La2Ni4CoSi3 (P-4m2)

This crystal was built from La2Ni4CuSi3 (P-4m2) by replacing Cu by Co.

Structure relaxed by r2SCAN in the program VASP. Also run on that structure: PBEsol+SOC (VASP). Relaxed separately: PBEsol (VASP) and the machine-learned potential SevenNet-l3i5.

Computing times, on virtual CPUs of a shared Intel Xeon server
Method | k-points | One run
r2SCAN (VASP) | 8×8×4 | not given
r2SCAN (GPAW) | 8×8×4 | 23 min on 8 CPUs
PBEsol (VASP) | 8×8×4 | not given
PBEsol+SOC (VASP) | 8×8×4 | not given
SevenNet-l3i5 | n/a | under 1 s on 1 CPU
One run is the wall time to compute the 10-atom cell from scratch, at fixed geometry with those k-points, plus any analysis of its bands, orbitals and charges, which differs between methods.

r2SCAN tends to overstate a metal's moments. The density of states is a broadened average over interpolated bands, and can be 20% or more from the value at the Fermi level itself. The spins were started parallel, and another order may lie lower.

Formation energy (eV/atom): r2SCAN gives −0.633, PBEsol gives −0.643, SevenNet-l3i5 gives −0.634
Spin moment per atom (μB): r2SCAN gives 0.23, PBEsol gives 0.21, PBEsol+SOC gives 0.22
Volume per atom (Å³): r2SCAN gives 16.04, PBEsol gives 15.57, SevenNet-l3i5 gives 15.93
Bulk modulus (GPa): SevenNet-l3i5 gives 115
Density of states at E_F (states/eV per atom): r2SCAN gives 0.73, PBEsol gives 0.91, PBEsol+SOC gives 0.91

It has no band gap in r2SCAN.

At 0 K, SevenNet-l3i5 finds no imaginary vibration in a supercell of 40 atoms.

{"space_group": "P-4m2 (No. 115)", "abc_angstrom": [4.081, 4.081, 9.633], "angles": [90, 90, 90], "sites": [["Si", "1d", 0, 0, 0.5], ["Si", "2g", 0.5, 0, 0.1219], ["Ni", "1a", 0, 0, 0], ["Ni", "1b", 0.5, 0.5, 0], ["Ni", "2g", 0.5, 0, 0.3747], ["Co", "1c", 0.5, 0.5, 0.5], ["La", "2g", 0, 0.5, 0.2531]]}